Relaxed structures: CrAs2

Films of CrAs2 with (100) faces were cut to different thicknesses. Each has the bulk's composition, and bare surfaces. The in-plane lattice was held at the bulk's, and all atoms relaxed.

CrAs2 (C2/m), relaxed in PBEsol (VASP):
{"group": "C2/m", "cell": {"a": 8.804, "b": 3.173, "c": 7.323, "beta": 119.84}, "sites": [["As", "4i", 0.0965, 0.5, 0.8934], ["As", "4i", 0.15, 0, 0.5371], ["Cr", "4i", 0.153, 0, 0.1996]]}

The (100) surface of CrAs2 (C2/m), 3.8 Å film, spin-polarized, relaxed in PBEsol (VASP):
6
Lattice="7.323 0 0 0 3.1727 0 0 0 15.344" pbc="T T F"
As 0.922 1.586 6.518
As 4.273 0 6.69
Cr 6.619 0 7.396
Cr 2.892 1.586 7.948
As 5.238 1.586 8.653
As 1.266 0 8.826

The (100) surface of CrAs2 (C2/m), 7.6 Å film, spin-polarized, relaxed in PBEsol (VASP):
12
Lattice="7.323 0 0 0 3.1727 0 0 0 19.1634" pbc="T T F"
As 1.05 1.586 6.524
As 3.971 0 6.727
Cr 6.608 0 7.11
Cr 2.904 1.586 8.385
As 5.346 1.586 8.392
As 1.003 0 8.851
As 3.373 0 10.313
Cr 1.472 1.586 10.779
As 6.353 1.586 10.771
Cr 5.091 0 12.053
As 0.404 0 12.436
As 3.326 1.586 12.639

The (100) surface of CrAs2 (C2/m), 11.5 Å film, spin-polarized, relaxed in PBEsol (VASP) (doubtful):
18
Lattice="7.323 0 0 0 3.1727 0 0 0 22.9828" pbc="T T F"
As 1.065 1.586 6.516
As 3.936 0 6.706
Cr 6.606 0 7.094
Cr 2.915 1.586 8.418
As 5.33 1.586 8.351
As 1.01 0 8.838
As 3.393 0 10.303
As 6.23 1.586 10.685
Cr 1.42 1.586 10.797
Cr 5.144 0 12.186
As 0.334 0 12.298
As 3.17 1.586 12.68
As 5.554 1.586 14.144
As 1.233 0 14.631
Cr 3.649 0 14.565
Cr 7.281 1.586 15.888
As 2.627 1.586 16.277
As 5.499 0 16.466

The (100) surface of CrAs2 (C2/m), 15.3 Å film, spin-polarized, relaxed in PBEsol (VASP):
24
Lattice="7.323 0 0 0 3.1727 0 0 0 26.8022" pbc="T T F"
As 1.07 1.586 6.534
As 3.916 0 6.707
Cr 6.611 0 7.1
As 5.323 1.586 8.341
Cr 2.913 1.586 8.424
As 1.007 0 8.85
As 3.386 0 10.325
As 6.216 1.586 10.679
Cr 1.424 1.586 10.804
Cr 5.161 0 12.222
As 0.314 0 12.255
As 3.168 1.586 12.678
As 5.583 1.586 14.124
As 1.115 0 14.547
Cr 3.59 0 14.58
Cr 0.004 1.586 15.998
As 2.535 1.586 16.123
As 5.365 0 16.477
As 0.422 0 17.952
Cr 5.839 1.586 18.379
As 3.429 1.586 18.461
Cr 2.141 0 19.702
As 4.835 0 20.095
As 0.359 1.586 20.268
